Relaxed structures: Ti6CSb

In Ti6CSb, one Sb atom in 4 was replaced by Ge or Sn. All runs used one cell of 32 atoms, in which the atoms and the lattice relaxed.

Ti6CSb (R-3), relaxed in r2SCAN+SOC:
{"group": "R-3", "cell": {"a": 8.004, "c": 7.023}, "sites": [["C", "3a", 0, 0, 0], ["Sb", "3b", 0, 0, 0.5], ["Ti", "18f", 0.0791, 0.5748, 0.821]]}

Ge substituting for Sb in Ti6CSb (R-3), 1 in 4, relaxed in r2SCAN:
{"group": "R-3", "cell": {"a": 7.968, "c": 28.026}, "sites": [["C", "6c", 0, 0, 0.1258], ["C", "6c", 0, 0, 0.3752], ["Ge", "3b", 0, 0, 0.5], ["Sb", "3a", 0, 0, 0], ["Sb", "6c", 0, 0, 0.2498], ["Ti", "18f", 0.073, 0.5047, 0.8298], ["Ti", "18f", 0.0794, 0.5034, 0.3302], ["Ti", "18f", 0.0797, 0.5048, 0.58], ["Ti", "18f", 0.0825, 0.5055, 0.0816]]}

Ge substituting for Sb in Ti6CSb (R-3), 1 in 4, relaxed in PBEsol:
{"group": "R-3", "cell": {"a": 7.889, "c": 27.837}, "sites": [["C", "6c", 0, 0, 0.1249], ["C", "6c", 0, 0, 0.3742], ["Ge", "3a", 0, 0, 0], ["Sb", "3b", 0, 0, 0.5], ["Sb", "6c", 0, 0, 0.2503], ["Ti", "18f", 0.0741, 0.5732, 0.3302], ["Ti", "18f", 0.0805, 0.581, 0.8307], ["Ti", "18f", 0.0807, 0.5796, 0.0804], ["Ti", "18f", 0.0836, 0.5815, 0.5819]]}

Ge substituting for Sb in Ti6CSb (R-3), 1 in 4, relaxed in r2SCAN+SOC:
{"group": "R-3", "cell": {"a": 7.97, "c": 28.008}, "sites": [["C", "6c", 0, 0, 0.1258], ["C", "6c", 0, 0, 0.3752], ["Ge", "3b", 0, 0, 0.5], ["Sb", "3a", 0, 0, 0], ["Sb", "6c", 0, 0, 0.2498], ["Ti", "18f", 0.0729, 0.5051, 0.8298], ["Ti", "18f", 0.0793, 0.5036, 0.3302], ["Ti", "18f", 0.0795, 0.5052, 0.58], ["Ti", "18f", 0.0823, 0.5058, 0.0815]]}

Ge substituting for Sb in Ti6CSb (R-3), 1 in 4, relaxed in HSE06:
{"group": "R-3", "cell": {"a": 7.948, "c": 27.827}, "sites": [["C", "6c", 0, 0, 0.1258], ["C", "6c", 0, 0, 0.3753], ["Ge", "3b", 0, 0, 0.5], ["Sb", "3a", 0, 0, 0], ["Sb", "6c", 0, 0, 0.2498], ["Ti", "18f", 0.0723, 0.5078, 0.8294], ["Ti", "18f", 0.0784, 0.5067, 0.3298], ["Ti", "18f", 0.0787, 0.5082, 0.5796], ["Ti", "18f", 0.0812, 0.5085, 0.081]]}

Sn substituting for Sb in Ti6CSb (R-3), 1 in 4, relaxed in r2SCAN:
{"group": "R-3", "cell": {"a": 8.006, "c": 28.127}, "sites": [["C", "6c", 0, 0, 0.125], ["C", "6c", 0, 0, 0.3751], ["Sb", "3b", 0, 0, 0.5], ["Sb", "6c", 0, 0, 0.2498], ["Sn", "3a", 0, 0, 0], ["Ti", "18f", 0.079, 0.5747, 0.8303], ["Ti", "18f", 0.0795, 0.5757, 0.0803], ["Ti", "18f", 0.0795, 0.5759, 0.5803], ["Ti", "18f", 0.0805, 0.5773, 0.3306]]}

Sn substituting for Sb in Ti6CSb (R-3), 1 in 4, relaxed in PBEsol:
{"group": "R-3", "cell": {"a": 7.929, "c": 27.923}, "sites": [["C", "6c", 0, 0, 0.1249], ["C", "6c", 0, 0, 0.375], ["Sb", "3a", 0, 0, 0], ["Sb", "6c", 0, 0, 0.2503], ["Sn", "3b", 0, 0, 0.5], ["Ti", "18f", 0.0798, 0.5015, 0.3306], ["Ti", "18f", 0.0803, 0.5006, 0.0805], ["Ti", "18f", 0.0804, 0.5007, 0.5806], ["Ti", "18f", 0.0817, 0.5001, 0.831]]}

Sn substituting for Sb in Ti6CSb (R-3), 1 in 4, relaxed in r2SCAN+SOC:
{"group": "R-3", "cell": {"a": 8.007, "c": 28.115}, "sites": [["C", "6c", 0, 0, 0.125], ["C", "6c", 0, 0, 0.3751], ["Sb", "3b", 0, 0, 0.5], ["Sb", "6c", 0, 0, 0.2498], ["Sn", "3a", 0, 0, 0], ["Ti", "18f", 0.0788, 0.5743, 0.8302], ["Ti", "18f", 0.0794, 0.5753, 0.0802], ["Ti", "18f", 0.0795, 0.5755, 0.5802], ["Ti", "18f", 0.0804, 0.5769, 0.3305]]}

Sn substituting for Sb in Ti6CSb (R-3), 1 in 4, relaxed in HSE06:
{"group": "R-3", "cell": {"a": 7.984, "c": 27.919}, "sites": [["C", "6c", 0, 0, 0.1249], ["C", "6c", 0, 0, 0.375], ["Sb", "3a", 0, 0, 0], ["Sb", "6c", 0, 0, 0.2502], ["Sn", "3b", 0, 0, 0.5], ["Ti", "18f", 0.078, 0.5074, 0.3299], ["Ti", "18f", 0.0784, 0.5067, 0.0798], ["Ti", "18f", 0.0785, 0.5071, 0.5799], ["Ti", "18f", 0.0795, 0.5064, 0.8301]]}
